Relaxed structures: In

The outermost plane of In on both faces of a (001) film of In was replaced by Ti, Pd or Ag. The film has 7 atoms in its cell. They relaxed, at the in-plane lattice that an earlier step gave it.

A (001) film of In, about 13 Å thick, relaxed in PBE (VASP):
7
Lattice="3.815 0 0 0 3.815 0 0 0 24.4362" pbc="T T F"
In 1.907 1.907 6.562
In 0 0 8.416
In 1.907 1.907 10.309
In 0 0 12.218
In 1.907 1.907 14.127
In 0 0 16.02
In 1.907 1.907 17.874

A (001) film of In, about 13 Å thick, with Ti for the outermost In, spin-polarized, relaxed in PBE (VASP):
7
Lattice="3.815 0 0 0 3.815 0 0 0 24.3177" pbc="T T F"
Ti 1.907 1.907 7.345
In 0 0 8.092
In 1.907 1.907 10.242
In 0 0 12.159
In 1.907 1.907 14.076
In 0 0 16.225
Ti 1.907 1.907 16.972

A (001) film of In, about 13 Å thick, with Pd for the outermost In, relaxed in PBE (VASP):
7
Lattice="3.815 0 0 0 3.815 0 0 0 24.3177" pbc="T T F"
In 0 0 7.622
Pd 1.907 1.907 7.702
In 1.907 1.907 10.375
In 0 0 12.159
In 1.907 1.907 13.943
Pd 1.907 1.907 16.616
In 0 0 16.696

A (001) film of In, about 13 Å thick, with Ag for the outermost In, relaxed in PBE (VASP):
7
Lattice="3.815 0 0 0 3.815 0 0 0 24.3177" pbc="T T F"
Ag 1.907 1.907 7.321
In 0 0 8.293
In 1.907 1.907 10.348
In 0 0 12.159
In 1.907 1.907 13.969
In 0 0 16.024
Ag 1.907 1.907 16.997
